Relaxed structures: TaPt3Se8

Hydrostatic pressure was applied to TaPt3Se8. The atoms and the lattice relaxed at each pressure.

TaPt3Se8 (C2/m), unstable to distortion according to a learned potential, relaxed in r2SCAN+rVV10:
{"group": "C2/m", "cell": {"a": 23.734, "b": 3.676, "c": 6.366, "beta": 105.55}, "sites": [["Pt", "2d", 0, 0.5, 0.5], ["Pt", "4i", 0.2498, 0, 0.2499], ["Se", "4i", 0.0623, 0, 0.7259], ["Se", "4i", 0.0651, 0.5, 0.2382], ["Se", "4i", 0.1915, 0.5, 0.0247], ["Se", "4i", 0.1923, 0, 0.5259], ["Ta", "2a", 0, 0, 0]]}

TaPt3Se8 (C2/m), at 2 GPa, relaxed in r2SCAN+D3(BJ):
{"group": "C2/m", "cell": {"a": 22.518, "b": 3.664, "c": 6.356, "beta": 106.31}, "sites": [["Pt", "2d", 0, 0.5, 0.5], ["Pt", "4i", 0.2496, 0, 0.2494], ["Se", "4i", 0.0656, 0, 0.7299], ["Se", "4i", 0.0685, 0.5, 0.2406], ["Se", "4i", 0.1883, 0.5, 0.0211], ["Se", "4i", 0.1897, 0, 0.524], ["Ta", "2a", 0, 0, 0]]}

TaPt3Se8 (C2/m), at 2 GPa, relaxed in rVV10:
{"group": "C2/m", "cell": {"a": 22.423, "b": 3.744, "c": 6.511, "beta": 106.63}, "sites": [["Pt", "2d", 0, 0.5, 0.5], ["Pt", "4i", 0.2495, 0, 0.2494], ["Se", "4i", 0.0669, 0, 0.7332], ["Se", "4i", 0.0697, 0.5, 0.2393], ["Se", "4i", 0.1868, 0.5, 0.0196], ["Se", "4i", 0.1883, 0, 0.5233], ["Ta", "2a", 0, 0, 0]]}

TaPt3Se8 (C2/m), at 2 GPa, relaxed in r2SCAN+rVV10:
{"group": "C2/m", "cell": {"a": 22.593, "b": 3.665, "c": 6.359, "beta": 106.26}, "sites": [["Pt", "2d", 0, 0.5, 0.5], ["Pt", "4i", 0.2496, 0, 0.2495], ["Se", "4i", 0.0654, 0, 0.7296], ["Se", "4i", 0.0683, 0.5, 0.2406], ["Se", "4i", 0.1884, 0.5, 0.0212], ["Se", "4i", 0.1898, 0, 0.524], ["Ta", "2a", 0, 0, 0]]}

TaPt3Se8 (C2/m), at 2 GPa, relaxed in HSE06+D3(BJ):
{"group": "C2/m", "cell": {"a": 21.445, "b": 3.632, "c": 6.311, "beta": 106.98}, "sites": [["Pt", "2d", 0, 0.5, 0.5], ["Pt", "4i", 0.2493, 0, 0.2487], ["Se", "4i", 0.0686, 0, 0.7335], ["Se", "4i", 0.0717, 0.5, 0.2448], ["Se", "4i", 0.1856, 0.5, 0.0178], ["Se", "4i", 0.1877, 0, 0.5223], ["Ta", "2a", 0, 0, 0]]}

TaPt3Se8 (C2/m), at 4 GPa, relaxed in r2SCAN+D3(BJ):
{"group": "C2/m", "cell": {"a": 21.859, "b": 3.651, "c": 6.347, "beta": 106.75}, "sites": [["Pt", "2d", 0, 0.5, 0.5], ["Pt", "4i", 0.2494, 0, 0.2491], ["Se", "4i", 0.0674, 0, 0.7323], ["Se", "4i", 0.0704, 0.5, 0.2421], ["Se", "4i", 0.1864, 0.5, 0.0187], ["Se", "4i", 0.1882, 0, 0.5228], ["Ta", "2a", 0, 0, 0]]}

TaPt3Se8 (C2/m), at 4 GPa, relaxed in rVV10:
{"group": "C2/m", "cell": {"a": 21.953, "b": 3.725, "c": 6.489, "beta": 106.93}, "sites": [["Pt", "2d", 0, 0.5, 0.5], ["Pt", "4i", 0.2494, 0, 0.2491], ["Se", "4i", 0.0683, 0, 0.7347], ["Se", "4i", 0.0711, 0.5, 0.2404], ["Se", "4i", 0.1854, 0.5, 0.0178], ["Se", "4i", 0.1872, 0, 0.5224], ["Ta", "2a", 0, 0, 0]]}

TaPt3Se8 (C2/m), at 4 GPa, relaxed in r2SCAN+rVV10:
{"group": "C2/m", "cell": {"a": 21.921, "b": 3.653, "c": 6.352, "beta": 106.7}, "sites": [["Pt", "2d", 0, 0.5, 0.5], ["Pt", "4i", 0.2494, 0, 0.2491], ["Se", "4i", 0.0673, 0, 0.732], ["Se", "4i", 0.0703, 0.5, 0.242], ["Se", "4i", 0.1865, 0.5, 0.0189], ["Se", "4i", 0.1883, 0, 0.5229], ["Ta", "2a", 0, 0, 0]]}

TaPt3Se8 (C2/m), at 4 GPa, relaxed in HSE06+D3(BJ):
{"group": "C2/m", "cell": {"a": 21.043, "b": 3.617, "c": 6.296, "beta": 107.23}, "sites": [["Pt", "2d", 0, 0.5, 0.5], ["Pt", "4i", 0.2492, 0, 0.2484], ["Se", "4i", 0.0698, 0, 0.7351], ["Se", "4i", 0.073, 0.5, 0.2456], ["Se", "4i", 0.1843, 0.5, 0.0162], ["Se", "4i", 0.1867, 0, 0.5216], ["Ta", "2a", 0, 0, 0]]}

TaPt3Se8 (C2/m), at 6 GPa, relaxed in r2SCAN+D3(BJ):
{"group": "C2/m", "cell": {"a": 21.422, "b": 3.637, "c": 6.334, "beta": 107.01}, "sites": [["Pt", "2d", 0, 0.5, 0.5], ["Pt", "4i", 0.2493, 0, 0.2488], ["Se", "4i", 0.0687, 0, 0.7339], ["Se", "4i", 0.0718, 0.5, 0.2429], ["Se", "4i", 0.1851, 0.5, 0.017], ["Se", "4i", 0.1871, 0, 0.5221], ["Ta", "2a", 0, 0, 0]]}

TaPt3Se8 (C2/m), at 6 GPa, relaxed in rVV10:
{"group": "C2/m", "cell": {"a": 21.602, "b": 3.706, "c": 6.466, "beta": 107.14}, "sites": [["Pt", "2d", 0, 0.5, 0.5], ["Pt", "4i", 0.2493, 0, 0.2489], ["Se", "4i", 0.0694, 0, 0.7359], ["Se", "4i", 0.0722, 0.5, 0.2413], ["Se", "4i", 0.1843, 0.5, 0.0164], ["Se", "4i", 0.1863, 0, 0.5216], ["Ta", "2a", 0, 0, 0]]}

TaPt3Se8 (C2/m), at 6 GPa, relaxed in r2SCAN+rVV10:
{"group": "C2/m", "cell": {"a": 21.473, "b": 3.64, "c": 6.34, "beta": 106.98}, "sites": [["Pt", "2d", 0, 0.5, 0.5], ["Pt", "4i", 0.2493, 0, 0.2488], ["Se", "4i", 0.0686, 0, 0.7336], ["Se", "4i", 0.0716, 0.5, 0.2429], ["Se", "4i", 0.1852, 0.5, 0.0172], ["Se", "4i", 0.1872, 0, 0.5221], ["Ta", "2a", 0, 0, 0]]}

TaPt3Se8 (C2/m), at 6 GPa, relaxed in HSE06+D3(BJ):
{"group": "C2/m", "cell": {"a": 20.739, "b": 3.602, "c": 6.282, "beta": 107.39}, "sites": [["Pt", "2d", 0, 0.5, 0.5], ["Pt", "4i", 0.2491, 0, 0.2482], ["Se", "4i", 0.0708, 0, 0.7363], ["Se", "4i", 0.074, 0.5, 0.2463], ["Se", "4i", 0.1833, 0.5, 0.015], ["Se", "4i", 0.1859, 0, 0.5211], ["Ta", "2a", 0, 0, 0]]}

TaPt3Se8 (C2/m), at 8 GPa, relaxed in r2SCAN+D3(BJ):
{"group": "C2/m", "cell": {"a": 21.089, "b": 3.622, "c": 6.321, "beta": 107.21}, "sites": [["Pt", "2d", 0, 0.5, 0.5], ["Pt", "4i", 0.2492, 0, 0.2485], ["Se", "4i", 0.0698, 0, 0.7351], ["Se", "4i", 0.0728, 0.5, 0.2436], ["Se", "4i", 0.184, 0.5, 0.0157], ["Se", "4i", 0.1863, 0, 0.5214], ["Ta", "2a", 0, 0, 0]]}

TaPt3Se8 (C2/m), at 8 GPa, relaxed in rVV10:
{"group": "C2/m", "cell": {"a": 21.323, "b": 3.688, "c": 6.445, "beta": 107.3}, "sites": [["Pt", "2d", 0, 0.5, 0.5], ["Pt", "4i", 0.2492, 0, 0.2487], ["Se", "4i", 0.0703, 0, 0.7367], ["Se", "4i", 0.0731, 0.5, 0.242], ["Se", "4i", 0.1834, 0.5, 0.0152], ["Se", "4i", 0.1855, 0, 0.521], ["Ta", "2a", 0, 0, 0]]}

TaPt3Se8 (C2/m), at 8 GPa, relaxed in r2SCAN+rVV10:
{"group": "C2/m", "cell": {"a": 21.136, "b": 3.625, "c": 6.326, "beta": 107.19}, "sites": [["Pt", "2d", 0, 0.5, 0.5], ["Pt", "4i", 0.2492, 0, 0.2485], ["Se", "4i", 0.0697, 0, 0.7348], ["Se", "4i", 0.0727, 0.5, 0.2436], ["Se", "4i", 0.1841, 0.5, 0.0158], ["Se", "4i", 0.1863, 0, 0.5214], ["Ta", "2a", 0, 0, 0]]}

TaPt3Se8 (C2/m), at 8 GPa, relaxed in HSE06+D3(BJ):
{"group": "C2/m", "cell": {"a": 20.499, "b": 3.588, "c": 6.266, "beta": 107.52}, "sites": [["Pt", "2d", 0, 0.5, 0.5], ["Pt", "4i", 0.249, 0, 0.248], ["Se", "4i", 0.0716, 0, 0.7372], ["Se", "4i", 0.0748, 0.5, 0.2467], ["Se", "4i", 0.1826, 0.5, 0.0139], ["Se", "4i", 0.1853, 0, 0.5205], ["Ta", "2a", 0, 0, 0]]}
